Relaxed structures: K3H2GeNO3

In K3H2GeNO3, one Ge atom in 4 was replaced by Ga or Bi. All runs used one cell of 40 atoms, in which the atoms and the lattice relaxed.

Ga substituting for Ge in K3H2GeNO3 (P-1), 1 in 4, spin-polarized, relaxed in HSE06:
40
Lattice="-4.9098 0.8237 -7.0377 6.1908 6.8137 -0.0187 1.6054 -5.9403 -7.0568" pbc="T T T"
O -2.357 -2.405 -12.413
O 2.977 0.438 -12.433
H -0.675 -3.171 -11.514
N 0.134 -3.691 -11.147
K 3.131 2.588 -10.712
K 1.188 -0.096 -10.448
N -2.023 -0.565 -9.898
H 4.54 0.422 -9.722
H -1.827 0.392 -9.607
H -1.258 -1.131 -9.517
Ge 0.183 -3.677 -9.24
Ge -0.004 3.131 -9.201
O 0.509 -2.025 -8.751
O 1.314 2.058 -8.777
O -1.486 2.564 -8.455
O 4.881 2.564 -8.53
K 2.935 4.524 -7.993
K 3.087 -2.225 -7.887
K -0.179 0.231 -7.303
K 6.205 0.276 -7.337
K -3.314 1.429 -6.863
K 3.063 1.54 -6.897
K -0.062 -2.899 -6.168
K -0.179 3.945 -6.143
O 4.235 -0.66 -5.687
O -1.953 -0.844 -5.581
O 1.686 -0.271 -5.447
O 2.453 3.703 -5.368
Ge 2.732 5.372 -4.917
Ga 2.865 -1.559 -4.788
H -1.595 1.294 -4.429
H 4.668 1.33 -4.419
H 4.1 2.856 -4.44
N 4.857 2.27 -4.068
K 1.746 1.807 -3.614
K -0.2 -0.972 -3.416
N 2.743 5.42 -3.007
H 3.501 4.837 -2.637
O -0.117 1.171 -1.774
O 5.224 3.971 -1.712

Ga substituting for Ge in K3H2GeNO3 (P-1), 1 in 4, spin-polarized, relaxed in PBEsol:
40
Lattice="-4.838 0.8889 -6.9348 6.1061 6.6964 -0.0993 1.608 -5.7767 -6.8978" pbc="T T T"
O 2.955 0.526 -12.284
O -2.214 -2.273 -12.19
H -0.667 -3.037 -11.394
N 0.16 -3.577 -11.021
K 3.085 2.647 -10.616
K 1.198 0.017 -10.281
N -1.986 -0.398 -9.669
H 4.514 0.599 -9.512
H -1.779 0.579 -9.385
H -1.2 -0.977 -9.294
Ge -0.02 3.17 -9.151
Ge 0.17 -3.533 -9.114
O 0.445 -1.86 -8.616
O 1.325 2.147 -8.649
O 4.784 2.547 -8.483
O -1.502 2.568 -8.4
K 2.887 4.516 -7.916
K 3.042 -2.127 -7.745
K -0.17 0.341 -7.173
K 6.136 0.369 -7.221
K -3.247 1.437 -6.796
K 3.044 1.537 -6.838
K -0.009 -2.771 -6.058
K -0.17 3.949 -6.11
O 4.255 -0.56 -5.554
O -1.873 -0.725 -5.45
O 1.663 -0.26 -5.397
O 2.492 3.651 -5.316
Ge 2.729 5.337 -4.856
Ga 2.879 -1.475 -4.659
H 4.61 1.259 -4.467
H 4.032 2.818 -4.495
H -1.594 1.222 -4.448
N 4.81 2.22 -4.122
K 1.7 1.802 -3.615
K -0.151 -0.912 -3.334
N 2.709 5.41 -2.947
H 3.49 4.818 -2.577
O 5.089 3.967 -1.759
O -0.099 1.205 -1.725

Ga substituting for Ge in K3H2GeNO3 (P-1), 1 in 4, spin-polarized, relaxed in r2SCAN:
40
Lattice="-4.8756 0.887 -6.9884 6.1403 6.7432 -0.0831 1.5869 -5.8069 -6.9332" pbc="T T T"
O 2.936 0.543 -12.351
O -2.31 -2.282 -12.269
H -0.659 -3.066 -11.419
N 0.145 -3.602 -11.05
K 3.09 2.662 -10.653
K 1.165 0.024 -10.348
N -2.037 -0.397 -9.767
H 4.497 0.582 -9.595
H -1.817 0.563 -9.487
H -1.277 -0.975 -9.386
Ge -0.018 3.196 -9.17
Ge 0.163 -3.546 -9.141
O 0.46 -1.881 -8.672
O 1.308 2.154 -8.691
O 4.812 2.609 -8.498
O -1.503 2.619 -8.431
K 2.894 4.545 -7.955
K 3.038 -2.139 -7.791
K 6.141 0.378 -7.257
K -0.196 0.336 -7.227
K 3.047 1.562 -6.859
K -3.275 1.443 -6.838
K -0.042 -2.788 -6.092
K -0.205 3.99 -6.135
O 4.235 -0.602 -5.6
O -1.922 -0.778 -5.51
O 1.657 -0.256 -5.426
O 2.443 3.688 -5.342
Ge 2.71 5.364 -4.907
Ga 2.856 -1.493 -4.706
H 4.086 2.84 -4.46
H -1.599 1.244 -4.44
H 4.629 1.303 -4.433
N 4.841 2.245 -4.09
K 1.717 1.814 -3.62
K -0.183 -0.92 -3.37
N 2.698 5.443 -2.995
H 3.454 4.851 -2.626
O -0.102 1.209 -1.736
O 5.153 3.984 -1.747

Bi substituting for Ge in K3H2GeNO3 (P-1), 1 in 4, spin-polarized, relaxed in HSE06:
40
Lattice="-4.9601 0.8158 -7.0962 6.2972 6.7888 -0.0452 1.6955 -5.9509 -7.1759" pbc="T T T"
O 3.168 0.382 -12.635
H -0.579 -3.177 -11.666
N 0.237 -3.661 -11.288
K 3.26 2.514 -10.91
K 1.466 -0.201 -10.556
H 4.674 0.297 -9.919
N -2.204 -0.397 -9.516
Ge 0.24 -3.644 -9.367
H -1.899 0.579 -9.381
Ge 0.07 3.06 -9.366
H -1.369 -0.955 -9.289
O 1.401 1.99 -8.954
O 0.536 -1.988 -8.875
O 5.035 2.534 -8.733
O -1.425 2.501 -8.629
K 3.22 -2.373 -8.118
K 2.956 4.37 -8.102
K 6.464 0.246 -7.55
K -0.104 0.253 -7.321
K 3.189 1.411 -7.052
K -3.316 1.312 -6.997
K -0.103 -2.839 -6.269
K -0.118 3.98 -6.298
O 4.571 -0.831 -6.184
O 2.509 -3.245 -5.551
O -1.963 -0.846 -5.615
O 2.562 3.646 -5.503
O 1.583 -0.252 -5.408
Ge 2.83 5.312 -5.02
Bi 3.116 -1.433 -4.836
H 4.205 2.765 -4.558
H -1.556 1.332 -4.45
H 4.882 1.279 -4.546
N 4.989 2.222 -4.177
K 1.723 1.851 -3.715
K -0.232 -0.937 -3.455
N 2.797 5.31 -3.103
H 3.557 4.734 -2.726
O -0.113 1.254 -1.791
O 5.354 3.904 -1.817

Bi substituting for Ge in K3H2GeNO3 (P-1), 1 in 4, spin-polarized, relaxed in PBEsol:
40
Lattice="-4.8986 0.85 -6.9711 6.2408 6.689 -0.1035 1.6951 -5.8144 -7.0196" pbc="T T T"
O -2.364 -2.39 -12.455
H -0.591 -3.115 -11.554
N 0.239 -3.61 -11.166
K 3.223 2.53 -10.768
K 1.455 -0.097 -10.411
H 4.678 0.451 -9.685
N -2.155 -0.288 -9.284
Ge 0.063 3.081 -9.267
Ge 0.218 -3.541 -9.245
H -1.838 0.709 -9.164
H -1.304 -0.867 -9.073
O 0.459 -1.857 -8.765
O 1.412 2.044 -8.783
O 4.964 2.497 -8.648
O -1.443 2.511 -8.523
K 3.172 -2.272 -7.968
K 2.925 4.361 -7.996
K 6.419 0.328 -7.408
K -0.098 0.345 -7.181
K -3.264 1.308 -6.901
K 3.194 1.406 -6.945
K -0.08 -2.741 -6.166
K -0.077 3.96 -6.216
O 4.656 -0.716 -5.895
O -1.879 -0.739 -5.467
O 1.573 -0.234 -5.351
O 2.642 3.592 -5.417
O 1.474 6.247 -5.437
Ge 2.859 5.279 -4.928
Bi 3.098 -1.414 -4.69
H 4.845 1.22 -4.571
H 4.154 2.739 -4.587
H -1.58 1.221 -4.465
N 4.957 2.182 -4.203
K 1.707 1.845 -3.683
K -0.197 -0.88 -3.366
N 2.796 5.302 -3.009
H 3.584 4.725 -2.632
O -0.097 1.278 -1.757
O 5.25 3.91 -1.837

Bi substituting for Ge in K3H2GeNO3 (P-1), 1 in 4, spin-polarized, relaxed in r2SCAN:
40
Lattice="-4.9221 0.8585 -7.0315 6.2632 6.7223 -0.1032 1.689 -5.833 -7.0656" pbc="T T T"
H -0.564 -3.112 -11.595
N 0.248 -3.602 -11.207
K 3.236 2.564 -10.835
K 1.452 -0.096 -10.496
H 4.678 0.442 -9.795
N -2.238 -0.271 -9.356
Ge 0.228 -3.536 -9.283
Ge 0.076 3.106 -9.318
H -1.903 0.703 -9.249
H -1.407 -0.843 -9.136
O 1.404 2.048 -8.854
O 0.489 -1.863 -8.82
O 4.994 2.56 -8.698
O -1.428 2.566 -8.578
K 3.184 -2.265 -8.027
K 2.946 4.377 -8.045
K 6.437 0.323 -7.48
K -0.107 0.339 -7.245
K 3.198 1.425 -6.998
K -3.281 1.337 -6.947
K -0.09 3.973 -6.276
K -0.082 -2.746 -6.206
O 4.614 -0.767 -6.037
O 2.518 -3.217 -5.505
O -1.919 -0.789 -5.544
O 2.588 3.624 -5.461
O 1.477 6.294 -5.484
O 1.583 -0.237 -5.394
Ge 2.84 5.3 -4.998
Bi 3.111 -1.404 -4.744
H 4.865 1.248 -4.563
H 4.205 2.746 -4.578
H -1.562 1.264 -4.462
N 4.987 2.194 -4.197
K 1.717 1.855 -3.697
K -0.213 -0.889 -3.406
N 2.789 5.332 -3.078
H 3.548 4.747 -2.701
O 5.319 3.914 -1.851
O -0.102 1.284 -1.766
